Relaxed structures: VMo3C2

Biaxial strain was applied to VMo3C2 in the (001) plane. Positive strain is tensile. Indices refer to the conventional cell of the ordered crystal (Pc). The atoms and the rest of the lattice relaxed, so that the only stress is the imposed one.

VMo3C2 (Pc), -2% biaxial strain in the (001) plane, relaxed in PBEsol (VASP):
{"group": "Pc", "cell": {"a": 4.558, "b": 5.828, "c": 5.221, "beta": 90.46}, "sites": [["C", "2a", 0.0061, 0.3715, 0.7532], ["C", "2a", 0.4882, 0.1176, 0.2457], ["Mo", "2a", 0.2597, 0.3796, 0.4234], ["Mo", "2a", 0.7454, 0.377, 0.0793], ["Mo", "2a", 0.7577, 0.119, 0.5755], ["V", "2a", 0.2428, 0.1178, 0.923]]}

VMo3C2 (Pc), -1% biaxial strain in the (001) plane, relaxed in PBEsol (VASP):
{"group": "Pc", "cell": {"a": 4.604, "b": 5.887, "c": 5.175, "beta": 90.46}, "sites": [["C", "2a", 0.0059, 0.3714, 0.7532], ["C", "2a", 0.4888, 0.1184, 0.2456], ["Mo", "2a", 0.2587, 0.3791, 0.4224], ["Mo", "2a", 0.7461, 0.3769, 0.0801], ["Mo", "2a", 0.7567, 0.1194, 0.5766], ["V", "2a", 0.2438, 0.1179, 0.9221]]}

VMo3C2 (Pc), +1% biaxial strain in the (001) plane, relaxed in PBEsol (VASP):
{"group": "Pc", "cell": {"a": 4.697, "b": 6.006, "c": 5.09, "beta": 90.47}, "sites": [["C", "2a", 0.0055, 0.3712, 0.7533], ["C", "2a", 0.49, 0.1201, 0.2454], ["Mo", "2a", 0.2566, 0.3777, 0.4206], ["Mo", "2a", 0.7476, 0.3766, 0.082], ["Mo", "2a", 0.7542, 0.1202, 0.5792], ["V", "2a", 0.2461, 0.1182, 0.9195]]}

VMo3C2 (Pc), +2% biaxial strain in the (001) plane, relaxed in PBEsol (VASP):
{"group": "Pc", "cell": {"a": 4.744, "b": 6.066, "c": 5.051, "beta": 90.49}, "sites": [["C", "2a", 0.0052, 0.371, 0.7534], ["C", "2a", 0.4905, 0.1211, 0.2453], ["Mo", "2a", 0.2556, 0.377, 0.4197], ["Mo", "2a", 0.7483, 0.3763, 0.083], ["Mo", "2a", 0.753, 0.1207, 0.5805], ["V", "2a", 0.2473, 0.1183, 0.9181]]}

VMo3C2 (Pc), +2% biaxial strain in the (001) plane, other dimensions held, relaxed in PBEsol (VASP):
{"group": "Pc", "cell": {"a": 4.744, "b": 6.066, "c": 5.131, "beta": 90.47}, "sites": [["C", "2a", 0.005, 0.371, 0.753], ["C", "2a", 0.4908, 0.1211, 0.2457], ["Mo", "2a", 0.255, 0.3773, 0.4203], ["Mo", "2a", 0.749, 0.3763, 0.0819], ["Mo", "2a", 0.7521, 0.1208, 0.5797], ["V", "2a", 0.2482, 0.1188, 0.9193]]}
